Monoclinic Mo3ReS6Te2 from first principles

The starting structure is that of MoS2 (P6_3/mmc), with 1/4 of the S replaced by Te and 1/4 of the Mo replaced by Re in one ordered arrangement.

How was it computed?
Structure relaxed by r2SCAN+D3(BJ) in the program VASP.

Computing times, on virtual CPUs of a shared Intel Xeon server
Method | k-points | One run
r2SCAN+D3(BJ) (VASP) | 10×6×10 | not given
r2SCAN+D3(BJ) (GPAW) | 10×6×10 | 41 min on 8 CPUs
mBEEF (VASP) | 10×6×10 | not given
One run is the wall time to compute the 12-atom cell from scratch, at fixed geometry with those k-points, plus any analysis of its bands, orbitals and charges, which differs between methods.

The formation energy's elemental references include the S8 molecule. The density of states is a broadened average over interpolated bands, and can be 20% or more from the value at the Fermi level itself. The k-mesh alone can make changes of about 3% in the density of states, so its trend here is hardly resolved.

Where are the atoms?
The crystal is monoclinic (Cm). Its primitive cell in POSCAR format:
Mo3ReS6Te2
1.0
0 3.2287 0
-1.044 0 5.5436
12.2252 -1.6143 5.6577
S Mo Te Re
6 3 2 1
Direct
0.5593 0.0968 0.1187
0.4377 0.9057 0.8755
0.1746 0.4629 0.3493
0.8234 0.5383 0.6467
0.0566 0.6025 0.1132
0.9456 0.3942 0.8911
0.116 0.2055 0.2319
0.3843 0.3264 0.7686
0.6161 0.6924 0.2322
0.6899 0.9437 0.3798
0.3119 0.0572 0.6238
0.8845 0.7744 0.7691

What does the calculation predict?
Formation energy (eV/atom): r2SCAN+D3(BJ) gives −0.703
Volume per atom (Å³): r2SCAN+D3(BJ) gives 19.82
Density of states within 0.4 eV of E_F (states/eV per atom): r2SCAN+D3(BJ) gives 0.23

It has no band gap in r2SCAN+D3(BJ), and the states at the Fermi level are mainly Re d and Mo d.